Relaxed structures: Sb6STe8

Sheets with different numbers of (001) layers were taken from layered Sb6STe8, stacked as in the bulk. Indices refer to the conventional cell of the ordered crystal (Cm). On the hexagonal axes of the simpler crystal in which S and Te aren't told apart, (001) is of the type {0001}. Each sheet stands free in vacuum, and its atoms and in-plane lattice relaxed.

A sheet of Sb6STe8 (Cm), 1 layer, relaxed in HSE06+D3 (VASP):
15
Lattice="7.2737 0 0 -3.6369 6.2992 0 0 0 20.5438" pbc="T T F"
Te 0.014 0 6.582
Te 3.63 2.088 6.582
Te -0.007 4.212 6.582
Sb 2.425 0 8.282
Sb -1.212 2.1 8.296
Sb 2.425 4.2 8.296
Te 4.891 0 10.296
Te 1.191 2.136 10.296
Te 4.828 4.163 10.296
Sb 0.077 0 12.298
Sb 3.598 2.033 12.298
Sb -0.039 4.266 12.298
S 2.425 0 13.548
Te -1.212 2.1 13.986
Te 2.425 4.2 13.986

A sheet of Sb6STe8 (Cm), 1 layer, relaxed in rVV10 (our DFT code):
15
Lattice="7.4502 0 0 -3.7251 6.4521 0 0 0 20.5438" pbc="T T F"
Te 0.016 0 6.486
Te 3.717 2.137 6.486
Te -0.008 4.315 6.486
Sb 2.483 0 8.237
Sb -1.242 2.151 8.233
Sb 2.483 4.301 8.233
Te 5.01 0 10.294
Te 1.22 2.188 10.294
Te 4.945 4.264 10.294
Sb 0.081 0 12.358
Sb 3.685 2.081 12.358
Sb -0.04 4.371 12.358
S 2.483 0 13.644
Te -1.242 2.151 14.079
Te 2.483 4.301 14.079

A sheet of Sb6STe8 (Cm), 1 layer, relaxed in r2SCAN+D3(BJ) (our DFT code):
15
Lattice="7.3086 0 0 -3.6543 6.3294 0 0 0 20.5438" pbc="T T F"
Te 0.014 0 6.561
Te 3.648 2.098 6.561
Te -0.007 4.231 6.561
Sb 2.436 0 8.278
Sb -1.218 2.11 8.284
Sb 2.436 4.22 8.284
Te 4.911 0 10.295
Te 1.199 2.144 10.295
Te 4.853 4.186 10.295
Sb 0.077 0 12.307
Sb 3.616 2.043 12.307
Sb -0.038 4.286 12.307
S 2.436 0 13.571
Te -1.218 2.11 14.007
Te 2.436 4.22 14.007

A sheet of Sb6STe8 (Cm), 2 layers, relaxed in HSE06+D3 (VASP):
30
Lattice="7.2828 0 0 -3.6414 6.3104 0 0 0 30.748" pbc="T T F"
Te 0.015 0 6.538
Te 3.635 2.09 6.538
Te -0.006 4.22 6.538
Sb 2.431 0 8.23
Sb -1.212 2.102 8.251
Sb 2.429 4.208 8.251
Te 4.902 0 10.243
Te 1.193 2.142 10.246
Te 4.835 4.168 10.246
Sb 0.088 0 12.24
Sb 3.605 2.035 12.236
Sb -0.036 4.275 12.236
S 2.43 0 13.493
Te -1.21 2.105 13.931
Te 2.431 4.205 13.931
Te 4.862 0 16.839
Te 1.236 2.073 16.839
Te -2.405 4.238 16.839
Sb 0.038 0 18.546
Sb 3.657 2.092 18.555
Sb 0.016 4.219 18.555
Te 2.481 0 20.519
Te -1.216 2.143 20.568
Te 2.426 4.167 20.568
Sb 1.201 2.058 22.544
Sb -2.441 4.252 22.544
Sb 4.994 0 22.567
S 0.003 0 23.801
Te 3.674 2.113 24.236
Te 0.033 4.197 24.236

A sheet of Sb6STe8 (Cm), 2 layers, relaxed in rVV10 (our DFT code):
30
Lattice="7.4821 0 0 -3.741 6.4809 0 0 0 30.748" pbc="T T F"
Te 0.024 0 6.471
Te 3.739 2.145 6.471
Te -0.002 4.336 6.471
Sb 2.501 0 8.2
Sb -1.24 2.16 8.213
Sb 2.501 4.321 8.213
Te 5.048 0 10.262
Te 1.227 2.205 10.263
Te 4.968 4.276 10.263
Sb 0.1 0 12.312
Sb 3.702 2.081 12.31
Sb -0.039 4.4 12.31
S 2.502 0 13.63
Te -1.241 2.162 14.033
Te 2.5 4.319 14.033
Te 4.982 0 16.728
Te 1.275 2.118 16.726
Te -2.466 4.363 16.726
Sb 0.021 0 18.484
Sb 3.761 2.162 18.48
Sb 0.02 4.319 18.48
Te 2.552 0 20.509
Te -1.252 2.2 20.544
Te 2.489 4.281 20.544
Sb 5.112 0 22.597
Sb 1.227 2.1 22.585
Sb -2.514 4.381 22.585
S 0.009 0 23.867
Te 3.766 2.165 24.299
Te 0.025 4.316 24.299

A sheet of Sb6STe8 (Cm), 2 layers, relaxed in r2SCAN+D3(BJ) (our DFT code):
30
Lattice="7.3203 0 0 -3.6602 6.3419 0 0 0 30.748" pbc="T T F"
Te 0.016 0 6.516
Te 3.656 2.101 6.516
Te -0.004 4.24 6.516
Sb 2.445 0 8.225
Sb -1.217 2.113 8.237
Sb 2.443 4.228 8.237
Te 4.928 0 10.24
Te 1.201 2.152 10.242
Te 4.861 4.19 10.242
Sb 0.091 0 12.245
Sb 3.624 2.043 12.242
Sb -0.036 4.299 12.242
S 2.443 0 13.526
Te -1.216 2.115 13.942
Te 2.444 4.226 13.942
Te 4.879 0 16.822
Te 1.245 2.078 16.822
Te -2.415 4.264 16.822
Sb 0.034 0 18.547
Sb 3.677 2.106 18.547
Sb 0.017 4.236 18.547
Te 2.492 0 20.523
Te -1.221 2.15 20.569
Te 2.439 4.191 20.569
Sb 5.014 0 22.577
Sb 1.206 2.067 22.555
Sb -2.454 4.275 22.555
S 0.002 0 23.824
Te 3.691 2.123 24.257
Te 0.03 4.219 24.257
